Tetragonal ZnHf4In5 from first principles

This crystal was built from MgZr4In5 (P4/mmm) by replacing Mg by Zn, then replacing Zr by Hf.

Method
Structure relaxed by r2SCAN in our DFT code. Relaxed separately: PBEsol (our DFT code), the machine-learned potential MACE-MPA-0 and vdW-DF3-opt2 (Quantum ESPRESSO).

Computing times, on virtual CPUs of a shared AMD EPYC server
Method | k-points | One run
r2SCAN (our DFT code) | 10×10×2 | 66 s on 1 CPU
PBEsol (our DFT code) | 10×10×2 | 45 s on 1 CPU
vdW-DF3-opt2 (Quantum ESPRESSO) | 10×10×2 | not given
HSE06 (our DFT code) | 10×10×2 | 46 s on 8 CPUs
MACE-MPA-0 | n/a | under 1 s on 1 CPU
One run is the wall time to compute the 10-atom cell from scratch, at fixed geometry with those k-points, plus any analysis of its bands, orbitals and charges, which differs between methods.

A machine-learned potential finds that this structure, once disturbed, distorts and gains at least 29 meV per atom. vdW-DF3-opt2 is a nonlocal van der Waals functional of the third generation, whose exchange and kernel were fitted together to molecular dimers. The density of states is a broadened average over interpolated bands, and can be 20% or more from the value at the Fermi level itself.

Structure
The crystal is tetragonal (P4/mmm). Its primitive cell in POSCAR format:
ZnHf4In5
1.0
3.1281 0 0
0 3.1281 0
0 0 21.5195
Zn Hf In
1 4 5
Direct
0 0 0
0 0 0.193
0 0 0.807
0 0 0.3971
0 0 0.6029
0.5 0.5 0.5
0.5 0.5 0.0918
0.5 0.5 0.9082
0.5 0.5 0.2954
0.5 0.5 0.7046

Properties
Method | Formation energy (eV/atom) | Volume per atom (Å³) | Density of states at E_F (states/eV per atom) | Highest phonon at Γ (cm⁻¹)
r2SCAN | −0.148 | 21.06 | 0.48 | n/a
PBEsol | −0.127 | 20.57 | 0.55 | 167
MACE-MPA-0 | −0.083 | 21.34 | n/a | 146
vdW-DF3-opt2 | −0.087 | 20.87 | 0.55 | n/a

It has no band gap in r2SCAN, and the states at the Fermi level are mainly Hf d. It has none in HSE06 either.

Stability
At 0 K, PBEsol finds it unstable against strain.